Relaxed structures: Ag9Al2Sn

In Ag9Al2Sn, one Al atom in 4 was replaced by Fe, Ni or Ga. All runs used one cell of 24 atoms, in which the atoms and the lattice relaxed.

Ag9Al2Sn (P4/mmm), relaxed in PBEsol:
{"group": "P4/mmm", "cell": {"a": 4.085, "c": 12.138}, "sites": [["Ag", "1a", 0, 0, 0], ["Ag", "2e", 0, 0.5, 0.5], ["Ag", "2g", 0, 0, 0.3385], ["Ag", "4i", 0, 0.5, 0.1774], ["Al", "2h", 0.5, 0.5, 0.3381], ["Sn", "1c", 0.5, 0.5, 0]]}

Ag9Al2Sn (P4/mmm), relaxed in r2SCAN:
{"group": "P4/mmm", "cell": {"a": 4.129, "c": 12.236}, "sites": [["Ag", "1a", 0, 0, 0], ["Ag", "2e", 0, 0.5, 0.5], ["Ag", "2g", 0, 0, 0.3388], ["Ag", "4i", 0, 0.5, 0.1783], ["Al", "2h", 0.5, 0.5, 0.3386], ["Sn", "1c", 0.5, 0.5, 0]]}

Fe substituting for Al in Ag9Al2Sn (P4/mmm), 1 in 4, spin-polarized, relaxed in PBEsol:
{"group": "I4mm", "cell": {"a": 5.796, "c": 23.973}, "sites": [["Ag", "4b", 0, 0.5, 0.1693], ["Ag", "4b", 0, 0.5, 0.3308], ["Ag", "4b", 0, 0.5, 0.4998], ["Ag", "8c", 0.2496, 0.2496, 0.2496], ["Ag", "8c", 0.2497, 0.2497, 0.0891], ["Ag", "8c", 0.2499, 0.2499, 0.4114], ["Al", "2a", 0, 0, 0.3293], ["Al", "2a", 0, 0, 0.669], ["Al", "2a", 0, 0, 0.8307], ["Fe", "2a", 0, 0, 0.1694], ["Sn", "2a", 0, 0, 0.0013], ["Sn", "2a", 0, 0, 0.5004]]}

Fe substituting for Al in Ag9Al2Sn (P4/mmm), 1 in 4, spin-polarized, relaxed in r2SCAN:
{"group": "I4mm", "cell": {"a": 5.862, "c": 24.195}, "sites": [["Ag", "4b", 0, 0.5, 0.1695], ["Ag", "4b", 0, 0.5, 0.3308], ["Ag", "4b", 0, 0.5, 0.4995], ["Ag", "8c", 0.2496, 0.2496, 0.5893], ["Ag", "8c", 0.2497, 0.2497, 0.7499], ["Ag", "8c", 0.2499, 0.2499, 0.4109], ["Al", "2a", 0, 0, 0.3288], ["Al", "2a", 0, 0, 0.6694], ["Al", "2a", 0, 0, 0.8311], ["Fe", "2a", 0, 0, 0.1698], ["Sn", "2a", 0, 0, 0.0015], ["Sn", "2a", 0, 0, 0.4995]]}

Ni substituting for Al in Ag9Al2Sn (P4/mmm), 1 in 4, relaxed in PBEsol:
{"group": "I4mm", "cell": {"a": 5.828, "c": 23.564}, "sites": [["Ag", "4b", 0, 0.5, 0.0001], ["Ag", "4b", 0, 0.5, 0.1694], ["Ag", "4b", 0, 0.5, 0.3302], ["Ag", "8c", 0.2475, 0.2475, 0.0901], ["Ag", "8c", 0.2478, 0.2478, 0.2487], ["Ag", "8c", 0.2498, 0.2498, 0.9112], ["Al", "2a", 0, 0, 0.3296], ["Al", "2a", 0, 0, 0.6689], ["Al", "2a", 0, 0, 0.8289], ["Ni", "2a", 0, 0, 0.1699], ["Sn", "2a", 0, 0, 0.001], ["Sn", "2a", 0, 0, 0.5019]]}

Ni substituting for Al in Ag9Al2Sn (P4/mmm), 1 in 4, relaxed in r2SCAN:
{"group": "I4mm", "cell": {"a": 5.903, "c": 23.675}, "sites": [["Ag", "4b", 0, 0.5, 0], ["Ag", "4b", 0, 0.5, 0.1696], ["Ag", "4b", 0, 0.5, 0.33], ["Ag", "8c", 0.2473, 0.2473, 0.0906], ["Ag", "8c", 0.2476, 0.2476, 0.2488], ["Ag", "8c", 0.2498, 0.2498, 0.9107], ["Al", "2a", 0, 0, 0.3291], ["Al", "2a", 0, 0, 0.6694], ["Al", "2a", 0, 0, 0.8284], ["Ni", "2a", 0, 0, 0.1706], ["Sn", "2a", 0, 0, 0.001], ["Sn", "2a", 0, 0, 0.5018]]}

Ga substituting for Al in Ag9Al2Sn (P4/mmm), 1 in 4, relaxed in PBEsol:
{"group": "I4mm", "cell": {"a": 5.789, "c": 24.227}, "sites": [["Ag", "4b", 0, 0.5, 0.1693], ["Ag", "4b", 0, 0.5, 0.3307], ["Ag", "4b", 0, 0.5, 0.4999], ["Ag", "8c", 0.2489, 0.2489, 0.5885], ["Ag", "8c", 0.2491, 0.2491, 0.7503], ["Ag", "8c", 0.2499, 0.2499, 0.9112], ["Al", "2a", 0, 0, 0.3311], ["Al", "2a", 0, 0, 0.6691], ["Al", "2a", 0, 0, 0.831], ["Ga", "2a", 0, 0, 0.169], ["Sn", "2a", 0, 0, 0.0002], ["Sn", "2a", 0, 0, 0.4996]]}

Ga substituting for Al in Ag9Al2Sn (P4/mmm), 1 in 4, relaxed in r2SCAN:
{"group": "I4mm", "cell": {"a": 5.876, "c": 24.258}, "sites": [["Ag", "4b", 0, 0.5, 0.1696], ["Ag", "4b", 0, 0.5, 0.3305], ["Ag", "4b", 0, 0.5, 0.4999], ["Ag", "8c", 0.2485, 0.2485, 0.589], ["Ag", "8c", 0.2488, 0.2488, 0.7505], ["Ag", "8c", 0.2498, 0.2498, 0.9106], ["Al", "2a", 0, 0, 0.3309], ["Al", "2a", 0, 0, 0.6694], ["Al", "2a", 0, 0, 0.8309], ["Ga", "2a", 0, 0, 0.1691], ["Sn", "2a", 0, 0, 0.0003], ["Sn", "2a", 0, 0, 0.4993]]}
